Relaxed structures: PbV2O6

In PbV2O6, every V atom was replaced by As, Sb, Ta or Bi. Each began in the structure of PbV2O6, and the atoms and the lattice relaxed within its symmetry.

PbAs2O6 (P-31m), relaxed in HSE06 (VASP):
{"group": "P-31m", "cell": {"a": 4.881, "c": 5.544}, "sites": [["As", "2d", "1/3", "2/3", 0.5], ["O", "6k", 0, 0.384, 0.3143], ["Pb", "1a", 0, 0, 0]]}

PbSb2O6 (P-31m), relaxed in HSE06 (VASP):
{"group": "P-31m", "cell": {"a": 5.31, "c": 5.448}, "sites": [["O", "6k", 0, 0.3786, 0.2982], ["Pb", "1a", 0, 0, 0], ["Sb", "2d", "1/3", "2/3", 0.5]]}

PbTa2O6 (P-31m), relaxed in HSE06 (VASP):
{"group": "P-31m", "cell": {"a": 5.326, "c": 5.363}, "sites": [["O", "6k", 0, 0.3837, 0.2962], ["Pb", "1a", 0, 0, 0], ["Ta", "2d", "1/3", "2/3", 0.5]]}

PbTa2O6 (P-31m), relaxed in r2SCAN (VASP):
{"group": "P-31m", "cell": {"a": 5.342, "c": 5.308}, "sites": [["O", "6k", 0, 0.3835, 0.2932], ["Pb", "1a", 0, 0, 0], ["Ta", "2d", "1/3", "2/3", 0.5]]}

PbBi2O6 (P-31m), relaxed in HSE06 (VASP):
{"group": "P-31m", "cell": {"a": 5.58, "c": 5.358}, "sites": [["Bi", "2d", "1/3", "2/3", 0.5], ["O", "6k", 0, 0.3708, 0.2861], ["Pb", "1a", 0, 0, 0]]}

PbAs2O6 (P-31m), held on the lattice of PbV2O6, relaxed in HSE06 (VASP):
{"group": "P-31m", "cell": {"a": 4.962, "c": 5.355}, "sites": [["As", "2d", "1/3", "2/3", 0.5], ["O", "6k", 0, 0.3883, 0.3087], ["Pb", "1a", 0, 0, 0]]}

PbAs2O6 (P-31m), held on the lattice of PbV2O6, relaxed in PBEsol (VASP):
{"group": "P-31m", "cell": {"a": 4.968, "c": 5.262}, "sites": [["As", "2d", "1/3", "2/3", 0.5], ["O", "6k", 0, 0.3883, 0.3013], ["Pb", "1a", 0, 0, 0]]}

PbAs2O6 (P-31m), held on the lattice of PbV2O6, relaxed in r2SCAN (VASP):
{"group": "P-31m", "cell": {"a": 4.985, "c": 5.302}, "sites": [["As", "2d", "1/3", "2/3", 0.5], ["O", "6k", 0, 0.3892, 0.3053], ["Pb", "1a", 0, 0, 0]]}
